Relaxed structures: RbNaCuAs

In RbNaCuAs, a fraction x of the Na atoms was replaced by Li. Every composition used one cell of 8 atoms with 2 of these sites, and the atoms and the lattice relaxed.

RbNaCuAs (P21/m), relaxed in HSE06 (VASP):
{"group": "P2_1/m", "cell": {"a": 6.344, "b": 5.386, "c": 6.77, "beta": 98.67}, "sites": [["As", "2e", 0.2546, 0.25, 0.1955], ["Cu", "2a", 0, 0, 0], ["Na", "2e", 0.4333, 0.75, 0.0965], ["Rb", "2e", 0.2164, 0.75, 0.5485]]}

Rb2NaLiCu2As2 (Pm), relaxed in r2SCAN (GPAW):
{"group": "Pm", "cell": {"a": 6.334, "b": 5.164, "c": 6.641, "beta": 96.88}, "sites": [["As", "1a", 0.2607, 0, 0.175], ["As", "1b", 0.7338, 0.5, 0.8076], ["Cu", "2c", 0.9918, 0.2488, 0.9972], ["Li", "1a", 0.5977, 0, 0.9265], ["Na", "1b", 0.4245, 0.5, 0.0898], ["Rb", "1a", 0.7804, 0, 0.4474], ["Rb", "1b", 0.2192, 0.5, 0.5594]]}

Rb2NaLiCu2As2 (Pm), relaxed in HSE06 (VASP):
{"group": "Pm", "cell": {"a": 6.297, "b": 5.19, "c": 6.732, "beta": 95.88}, "sites": [["As", "1a", 0.2594, 0, 0.1759], ["As", "1b", 0.7373, 0.5, 0.8072], ["Cu", "2c", 0.9925, 0.2485, 0.9968], ["Li", "1a", 0.5939, 0, 0.9291], ["Na", "1b", 0.425, 0.5, 0.087], ["Rb", "1a", 0.7742, 0, 0.4486], ["Rb", "1b", 0.2254, 0.5, 0.5586]]}

Rb2NaLiCu2As2 (Pm), relaxed in LDA (SIESTA):
{"group": "Pm", "cell": {"a": 6.133, "b": 5.044, "c": 6.348, "beta": 97.93}, "sites": [["As", "1a", 0.2681, 0, 0.1884], ["As", "1b", 0.7239, 0.5, 0.7921], ["Cu", "2c", 0.9901, 0.2494, 0.9977], ["Li", "1a", 0.5917, 0, 0.9176], ["Na", "1b", 0.4383, 0.5, 0.1008], ["Rb", "1a", 0.7885, 0, 0.449], ["Rb", "1b", 0.2093, 0.5, 0.5567]]}

RbLiCuAs (P21/m), relaxed in r2SCAN (GPAW):
{"group": "P2_1/m", "cell": {"a": 6.356, "b": 4.947, "c": 6.55, "beta": 94.27}, "sites": [["As", "2e", 0.2738, 0.25, 0.1653], ["Cu", "2a", 0, 0, 0], ["Li", "2e", 0.3979, 0.75, 0.0615], ["Rb", "2e", 0.229, 0.75, 0.5594]]}
